Relaxed structures: Cs4CdAsP

In Cs4CdAsP, one Cd atom in 4 was replaced by Li, Zn or Bi. All runs used one cell of 28 atoms, in which the atoms and the lattice relaxed.

Cs4CdAsP (R3m), relaxed in PBEsol:
{"group": "R3m", "cell": {"a": 6.182, "c": 28.344}, "sites": [["As", "3a", 0, 0, 0.5861], ["Cd", "3a", 0, 0, 0.4986], ["Cs", "3a", 0, 0, 0.1141], ["Cs", "3a", 0, 0, 0.2929], ["Cs", "3a", 0, 0, 0.7099], ["Cs", "3a", 0, 0, 0.884], ["P", "3a", 0, 0, 0.4145]]}

Li substituting for Cd in Cs4CdAsP (R3m), 1 in 4, spin-polarized, relaxed in PBEsol:
{"group": "R3m", "cell": {"a": 12.281, "c": 28.463}, "sites": [["As", "3a", 0, 0, 0.4156], ["As", "9b", 0.1669, 0.3339, 0.7478], ["Cd", "9b", 0.0001, 0.5, 0.5014], ["Cs", "3a", 0, 0, 0.1154], ["Cs", "3a", 0, 0, 0.2886], ["Cs", "3a", 0, 0, 0.7079], ["Cs", "3a", 0, 0, 0.8872], ["Cs", "9b", 0.0053, 0.5027, 0.1167], ["Cs", "9b", 0.0053, 0.5027, 0.2908], ["Cs", "9b", 0.1691, 0.3382, 0.0396], ["Cs", "9b", 0.17, 0.34, 0.2186], ["Li", "3a", 0, 0, 0.5015], ["P", "3a", 0, 0, 0.584], ["P", "9b", 0.0008, 0.5004, 0.5851]]}

Zn substituting for Cd in Cs4CdAsP (R3m), 1 in 4, relaxed in PBEsol:
{"group": "R3m", "cell": {"a": 12.331, "c": 28.133}, "sites": [["As", "3a", 0, 0, 0.4198], ["As", "9b", 0.0009, 0.5004, 0.4134], ["Cd", "9b", 0.1667, 0.3335, 0.8347], ["Cs", "3a", 0, 0, 0.1155], ["Cs", "3a", 0, 0, 0.2919], ["Cs", "3a", 0, 0, 0.7051], ["Cs", "3a", 0, 0, 0.886], ["Cs", "9b", 0.0008, 0.5004, 0.2894], ["Cs", "9b", 0.0019, 0.5009, 0.1189], ["Cs", "9b", 0.1675, 0.335, 0.0412], ["Cs", "9b", 0.168, 0.336, 0.2163], ["P", "3a", 0, 0, 0.58], ["P", "9b", 0.1669, 0.3339, 0.9194], ["Zn", "3a", 0, 0, 0.5017]]}

Bi substituting for Cd in Cs4CdAsP (R3m), 1 in 4, spin-polarized, relaxed in PBEsol:
28
Lattice="6.1479 3.5504 9.2786 -0.0621 -7.1802 9.3482 6.2952 -3.5638 -9.3687" pbc="T T T"
Cs 6.227 -3.661 -5.746
As 6.078 -6.96 -2.38
As 9.24 -1.81 -2.358
As 3.089 -1.852 -2.235
Cs 6.171 -3.516 -1.126
Cs 9.264 -1.703 1.108
Cs 6.363 -7.293 1.154
Cs 3.018 -1.668 1.257
P 6.272 -3.533 2.274
Cs 3.258 -5.399 2.458
Cs 9.356 -5.305 3.219
Cs 6.212 0.017 3.191
Bi 0.521 -4.366 4.579
Cd 6.126 -3.598 4.65
Cs 9.289 -1.814 5.697
Cs 6.12 -7.17 6.027
Cs 3.02 -1.811 6.086
As 6.168 -3.578 7.129
Cs 3.071 -5.351 8.021
Cs 9.2 -5.321 8.115
Cs 6.14 -0.114 8.178
Cs 6.074 -3.601 10.676
P 3.038 -5.387 11.508
P 9.324 -5.417 11.541
P 5.953 0.215 11.605
Cd 3.021 -5.364 13.89
Cd 9.16 -5.288 13.918
Cs 6.031 -3.708 15.966
